Relaxed structures: NbW3S4Te4

In NbW3S4Te4, one W atom in 6 (next to 1 S) was replaced by Sc or Fe. All runs used one cell of 24 atoms, in which the atoms and the lattice relaxed.

NbW3S4Te4 (Pm), relaxed in r2SCAN+rVV10:
{"group": "Pm", "cell": {"a": 5.864, "b": 3.393, "c": 13.548, "beta": 90.01}, "sites": [["Nb", "1a", 0.1899, 0, 0.2358], ["S", "1a", 0.8369, 0, 0.1325], ["S", "1b", 0.3461, 0.5, 0.3502], ["S", "1b", 0.3463, 0.5, 0.1218], ["S", "1b", 0.6598, 0.5, 0.8712], ["Te", "1a", 0.1556, 0, 0.8998], ["Te", "1a", 0.1578, 0, 0.6291], ["Te", "1a", 0.8382, 0, 0.3751], ["Te", "1b", 0.658, 0.5, 0.621], ["W", "1a", 0.814, 0, 0.763], ["W", "1b", 0.3355, 0.5, 0.7641], ["W", "1b", 0.6619, 0.5, 0.2365]]}

Sc substituting for W (next to 1 S) in NbW3S4Te4 (Pm), 1 in 6, relaxed in r2SCAN+rVV10:
24
Lattice="5.9557 3.3695 0.0035 -5.9557 3.3695 -0.0035 0.0077 -3.3695 13.652" pbc="T T T"
Te -5.099 3.274 1.298
Te 0.857 3.465 1.301
S -1.975 1.685 1.819
S -1.986 5.054 1.759
W -3.854 1.685 3.241
Sc 2.007 1.685 3.184
W -1.117 -0.04 3.257
W -1.117 3.409 3.257
Te 0.916 -0.065 5.137
Te 0.916 3.434 5.137
Te -2.015 1.685 5.187
Te 3.858 1.685 5.253
Te -0.95 0.001 8.535
Te -0.95 3.368 8.535
S -3.877 1.685 8.872
S 2.077 1.685 8.872
Nb 1.137 0.001 10.417
W -2.011 1.685 10.407
W 3.945 1.685 10.406
Nb 1.137 3.368 10.417
S -0.963 -0.002 11.806
S 4.993 0.002 11.81
S 2.077 -1.685 11.958
S 2.084 1.685 11.957

Sc substituting for W (next to 1 S) in NbW3S4Te4 (Pm), 1 in 6, relaxed in rVV10:
24
Lattice="6.0273 3.4233 -0.0015 -6.0273 3.4233 0.0015 -0.0037 -3.4233 13.6828" pbc="T T T"
Te -5.169 3.343 1.272
Te 0.858 3.503 1.27
S -2.023 5.135 1.749
S -2.023 1.712 1.796
W -3.927 1.712 3.244
Sc 2.009 1.712 3.18
W -1.144 -0.031 3.256
W -1.144 3.454 3.256
Te 0.919 -0.053 5.167
Te -2.061 1.712 5.23
Te 0.919 3.476 5.167
Te 3.893 1.712 5.283
Te -0.957 0.001 8.534
Te -0.957 3.422 8.534
S -3.922 1.712 8.885
S 2.103 1.712 8.88
Nb 1.155 0.001 10.445
W -2.031 1.712 10.444
W 3.997 1.712 10.436
Nb 1.155 3.422 10.445
S -0.967 -0.002 11.856
S 5.06 0.002 11.855
S 2.103 -1.712 12.006
S 2.11 1.712 12.004

Fe substituting for W (next to 1 S) in NbW3S4Te4 (Pm), 1 in 6, spin-polarized, relaxed in r2SCAN+rVV10:
24
Lattice="5.8999 3.3761 0.0063 -5.8999 3.3761 -0.0063 0.019 -3.3761 13.4347" pbc="T T T"
Te 0.887 3.308 1.399
Te -5.013 3.445 1.393
S -2.073 1.688 1.641
S -2.051 5.064 1.677
W -3.909 1.688 3.133
W -1.24 0.004 3.154
Fe 2.116 1.688 3.154
W -1.24 3.372 3.154
Te 0.897 0.057 4.886
Te 0.897 3.319 4.886
Te -2.084 1.688 5.116
Te 3.899 1.688 5.159
Te -0.897 0.002 8.402
Te -0.897 3.374 8.402
S -3.799 1.688 8.734
S 2.101 1.688 8.744
Nb 1.169 -0.001 10.289
W -1.943 1.688 10.277
W 3.959 1.688 10.283
Nb 1.169 3.377 10.289
S -0.909 0.001 11.687
S 4.991 -0.001 11.694
S 2.1 -1.688 11.829
S 2.098 1.688 11.836

Fe substituting for W (next to 1 S) in NbW3S4Te4 (Pm), 1 in 6, spin-polarized, relaxed in rVV10:
24
Lattice="5.981 3.43 0.0165 -5.981 3.43 -0.0165 0.0426 -3.43 13.3046" pbc="T T T"
Te 0.898 3.333 1.388
Te -5.083 3.527 1.371
S -2.11 1.715 1.575
S -2.119 5.145 1.616
W -1.315 -0.009 3.125
W -3.954 1.715 3.097
Fe 2.178 1.715 3.148
W -1.315 3.439 3.125
Te 0.895 0.095 4.827
Te 0.895 3.335 4.827
Te -2.139 1.715 5.14
Te 3.842 1.715 5.14
Te -0.854 -0.005 8.273
Te -0.854 3.434 8.273
S -3.803 1.715 8.61
S 2.179 1.715 8.635
Nb 1.231 0.001 10.19
W -1.92 1.715 10.173
W 4.06 1.715 10.197
Nb 1.231 3.429 10.19
S -0.876 0.004 11.606
S 5.105 -0.004 11.622
S 2.174 -1.715 11.745
S 2.165 1.715 11.763
